Computed properties of ZnGa2As2 (Cmmm)

ZnGa2As2 was modelled from CdAl2Bi2 (Cmmm; itself made from InSn4 by substitution) by replacing Al by Ga, then replacing Bi by As, then replacing Cd by Mg, then replacing Mg by Zn.

Our DFT code relaxed the cell in r2SCAN, with our DFT code's soft PAW datasets, plane waves to 500 eV, Gaussian smearing of 0.1 eV. A copy was also relaxed with LDA (our DFT code) and the machine-learned potential PET-OMat-S.

Computing times, on virtual CPUs of a shared Intel Xeon (Granite Rapids) server
Method | k-points | One run
r2SCAN (our DFT code) | 14×10×10 | 2.2 min on 2 CPUs
r2SCAN (VASP) | 14×10×10 | not given
LDA (our DFT code) | 14×10×10 | 2.8 min on 1 CPU
PET-OMat-S | n/a | under 1 s on 1 CPU
One run is the wall time to compute the 5-atom cell from scratch, at fixed geometry with those k-points, plus any analysis of its bands, orbitals and charges, which differs between methods.

A machine-learned potential finds that this structure, once disturbed, distorts and gains at least 59 meV per atom. The density of states is a broadened average over interpolated bands, and can be 20% or more from the value at the Fermi level itself. In a related crystal, the density of states at E_F still moved on a denser k-mesh. A review of the runs doubts the density of states from r2SCAN (our DFT code) and LDA (our DFT code), as the k-mesh, or the interpolation on it, may be too coarse.

data_ZnGa2As2
_symmetry_space_group_name_H-M 'Cmmm'
_symmetry_Int_Tables_number 65
_cell_length_a 3.777
_cell_length_b 18.703
_cell_length_c 2.688
_cell_angle_alpha 90
_cell_angle_beta 90
_cell_angle_gamma 90
loop_
_atom_site_label
_atom_site_fract_x
_atom_site_fract_y
_atom_site_fract_z
Ga1 0 0.4009 0
Zn1 0 0 0
As1 0 0.1978 0

At 0 K, PET-OMat-S finds it unstable, with imaginary vibration at the zone centre (down to 39i cm⁻¹). In r2SCAN it is unstable against its elements.

Formation energy (eV/atom): r2SCAN gives 0.150, LDA gives 0.107, PET-OMat-S gives 0.113
Volume per atom (Å³): r2SCAN gives 18.99, LDA gives 18.05, PET-OMat-S gives 19.77
Density of states at E_F (states/eV per atom): r2SCAN gives 0.36, LDA gives 0.38

It has no band gap in r2SCAN, and the states at the Fermi level are mainly Ga p and As p.